Computed properties of TiBi2FeO6 (C2/m)

The starting structure is that of BiFeO3 (R-3m), with half of the Fe replaced by Ti in one ordered arrangement.

Structure relaxed by PBEsol in the program VASP. Also run on that structure: LDA+U (GPAW; U = 4.0 eV on Fe 3d). Relaxed separately: the machine-learned potential PET-OMat-S.

Computing times, on virtual CPUs of a shared server
Method | k-points | One run
PBEsol (VASP) | 9×9×5 | not given
LDA+U (GPAW) | 9×9×5 | 13 min on 8 CPUs
SCAN (VASP) | 9×9×5 | not given
PET-OMat-S | n/a | under 1 s on 1 CPU
One run is the wall time to compute the 10-atom cell from scratch, at fixed geometry with those k-points, plus any analysis of its bands, orbitals and charges, which differs between methods.

A machine-learned potential finds that this structure, once disturbed, distorts and gains at least 138 meV per atom. The density of states is a broadened average over interpolated bands, and can be 20% or more from the value at the Fermi level itself. PBEsol often misses the gap of magnetic compounds like this one. The spins were started parallel, and another order may lie lower.

data_TiBi2FeO6
_symmetry_space_group_name_H-M 'C2/m'
_symmetry_Int_Tables_number 12
_cell_length_a 5.642
_cell_length_b 5.414
_cell_length_c 7.671
_cell_angle_alpha 90
_cell_angle_beta 90.42
_cell_angle_gamma 90
loop_
_atom_site_label
_atom_site_fract_x
_atom_site_fract_y
_atom_site_fract_z
O1 0.25 0.25 0.5
O2 0.4769 0 0.2462
O3 0.25 0.25 0
Ti1 0 0.5 0.5
Fe1 0 0.5 0
Bi1 0.07 0 0.2281

Property | Method and value
Formation energy (eV/atom) | PBEsol gives −1.679
Spin moment per atom (μB) | PBEsol gives 0.15, LDA+U gives 0.45
Volume per atom (Å³) | PBEsol gives 11.72, PET-OMat-S gives 12.84
Bulk modulus (GPa) | PET-OMat-S gives 34
Density of states at E_F (states/eV per atom) | PBEsol gives 0.47, LDA+U gives 0.32

It has no band gap in PBEsol, and the states at the Fermi level are mainly Fe d. With 12×12×6 k-points in place of 9×9×5, PBEsol gives a spin moment per atom of 0.18 μB.

At 0 K, PET-OMat-S finds it unstable, with imaginary vibration at the zone centre (down to 240i cm⁻¹).